Relaxed structures: MgGeN2

Biaxial strain was applied to MgGeN2 in the (0001) plane. Positive strain is tensile. Indices refer to the conventional cell of the ordered crystal (P3m1). The atoms and the rest of the lattice relaxed, so that the only stress is the imposed one.

MgGeN2 (P3m1), -0.5% biaxial strain in the (0001) plane, relaxed in PBEsol (VASP) (doubtful):
{"group": "P3m1", "cell": {"a": 3.193, "c": 5.382}, "sites": [["Ge", "1c", "2/3", "1/3", 0.0253], ["Mg", "1a", 0, 0, 0.4871], ["N", "1a", 0, 0, 0.886], ["N", "1c", "2/3", "1/3", 0.3517]]}

MgGeN2 (P3m1), +0.5% biaxial strain in the (0001) plane, relaxed in PBEsol (VASP) (doubtful):
{"group": "P3m1", "cell": {"a": 3.225, "c": 5.356}, "sites": [["Ge", "1c", "2/3", "1/3", 0.0246], ["Mg", "1a", 0, 0, 0.4855], ["N", "1a", 0, 0, 0.8866], ["N", "1c", "2/3", "1/3", 0.3532]]}

MgGeN2 (P3m1), +1% biaxial strain in the (0001) plane, other dimensions held, relaxed in PBEsol (VASP) (doubtful):
{"group": "P3m1", "cell": {"a": 3.241, "c": 5.369}, "sites": [["Ge", "1c", "2/3", "1/3", 0.0249], ["Mg", "1a", 0, 0, 0.4848], ["N", "1a", 0, 0, 0.8871], ["N", "1c", "2/3", "1/3", 0.3532]]}
